Relaxed structures: LiO4I

In a sheet of LiO4I, every I atom was replaced by Cl or Br. Each began in the structure of LiO4I, and the atoms and the in-plane lattice relaxed within its symmetry.

A sheet of LiO4I, relaxed in PBEsol (VASP):
6
Lattice="4.5484 0 0 0 4.5484 0 0 0 14.8213" pbc="T T F"
O 3.5 1.048 6.409
O 1.048 3.5 6.409
I 0 0 7.411
Li 2.274 2.274 7.411
O 1.048 1.048 8.412
O 3.5 3.5 8.412

A sheet of LiO4Cl, relaxed in PBEsol (VASP):
6
Lattice="4.2573 0 0 0 4.2573 0 0 0 14.8332" pbc="T T F"
O 3.422 0.836 6.569
O 0.836 3.422 6.569
Cl 0 0 7.417
Li 2.129 2.129 7.417
O 0.836 0.836 8.264
O 3.422 3.422 8.264

A sheet of LiO4Br, relaxed in PBEsol (VASP):
6
Lattice="4.4081 0 0 0 4.4081 0 0 0 14.9239" pbc="T T F"
O 3.463 0.945 6.511
O 0.945 3.463 6.511
Br 0 0 7.462
Li 2.204 2.204 7.462
O 0.945 0.945 8.413
O 3.463 3.463 8.413

A sheet of LiO4Br, held on the lattice of LiO4I, relaxed in PBEsol (VASP):
6
Lattice="4.5484 0 0 0 4.5484 0 0 0 14.8213" pbc="T T F"
O 3.594 0.954 6.475
O 0.954 3.594 6.475
Br 0 0 7.411
Li 2.274 2.274 7.411
O 0.954 0.954 8.347
O 3.594 3.594 8.347
